Relaxed structures: SnGe2Sb2Te6

One point defect at a time was put into SnGe2Sb2Te6: Te vacancy (site 6 of 6); Sb interstitial. The perfect cell has 33 atoms. Its lattice was held, and the atoms relaxed.

SnGe2Sb2Te6 (Cm), relaxed in rVV10:
{"group": "Cm", "cell": {"a": 7.544, "b": 4.358, "c": 21.945, "beta": 96.57}, "sites": [["Ge", "2a", 0.0421, 0.5, 0.626], ["Ge", "2a", 0.2656, 0, 0.7965], ["Sb", "2a", 0.0862, 0, 0.2593], ["Sb", "2a", 0.3148, 0.5, 0.4444], ["Sn", "2a", 0.3555, 0, 0.0665], ["Te", "2a", 0.1203, 0.5, 0.8606], ["Te", "2a", 0.1748, 0, 0.5246], ["Te", "2a", 0.2264, 0.5, 0.1794], ["Te", "2a", 0.3971, 0.5, 0.6911], ["Te", "2a", 0.4508, 0, 0.3525], ["Te", "2a", 0.4974, 0.5, 0.9921]]}

A neutral Te vacancy (site 6 of 6) in SnGe2Sb2Te6 (Cm), 33-atom cell, relaxed in rVV10:
32
Lattice="-6.5331 -3.7719 0.0005 6.5347 -3.7747 -0.0003 2.1764 1.2566 21.8009" pbc="T T T"
Te 2.209 -3.79 0.182
Te -2.176 -3.738 0.182
Te -0.034 -0.019 0.182
Te 0.002 -5.031 3.127
Te 2.178 -1.258 3.127
Ge -4.651 -2.685 4.667
Ge 0.297 -2.686 4.666
Ge 4.357 -2.175 4.666
Te -2.177 -3.83 6.685
Te 2.129 -3.745 6.684
Te 0.049 0.028 6.685
Ge 0.001 -5.031 8.188
Ge 2.178 -1.259 8.187
Ge -2.176 -1.256 8.294
Te 4.355 -2.564 10.246
Te -4.316 -2.492 10.248
Te -0.041 -2.493 10.246
Sb -2.178 -3.776 12.069
Sb 2.176 -3.773 12.068
Sb 0.002 0.001 12.066
Te 0 -5.03 14.049
Te -2.18 -1.258 14.025
Te 2.179 -1.259 14.048
Sb -4.354 -2.514 16.109
Sb -0.004 -2.516 16.107
Sb 4.354 -2.52 16.107
Te -2.179 -3.772 17.847
Te 2.179 -3.775 17.846
Te -0.002 -0.001 17.858
Sn -2.19 -1.264 20.35
Sn -0.001 -5.02 20.35
Sn 2.187 -1.265 20.35

A neutral Sb interstitial in SnGe2Sb2Te6 (Cm), 33-atom cell, relaxed in rVV10:
34
Lattice="-6.5331 -3.7719 0.0005 6.5347 -3.7747 -0.0003 2.1764 1.2566 21.8009" pbc="T T T"
Sb -4.361 -2.518 1.625
Te -0.021 -5.013 3.423
Te 2.182 -1.286 3.423
Te -2.153 -1.243 3.432
Ge 0.012 -2.505 4.857
Ge 4.371 -2.512 4.857
Ge -4.347 -2.51 4.991
Te -2.171 -3.786 6.922
Te 2.171 -3.761 6.922
Te -0.022 -0.013 6.919
Ge 0.008 -5.029 8.373
Ge -2.18 -1.258 8.355
Ge 2.183 -1.253 8.373
Te -4.369 -2.523 10.347
Te -0.009 -2.525 10.325
Te 4.343 -2.52 10.325
Sb -2.173 -3.787 12.072
Sb 2.169 -3.763 12.071
Sb 0.007 0.004 12.078
Te 0.002 -5.034 14.04
Te -2.183 -1.26 14.038
Te 2.176 -1.256 14.04
Sb -4.358 -2.516 15.97
Sb -0.008 -2.518 15.958
Sb 4.35 -2.522 15.958
Te -2.168 -3.803 17.74
Te 2.157 -3.751 17.74
Te 0.032 0.018 17.744
Sn -0.005 -5.035 19.934
Sn -2.175 -1.256 19.854
Sn 2.172 -1.262 19.934
Te -4.362 -2.519 21.628
Te 0.013 -2.524 21.635
Te 4.355 -2.502 21.634
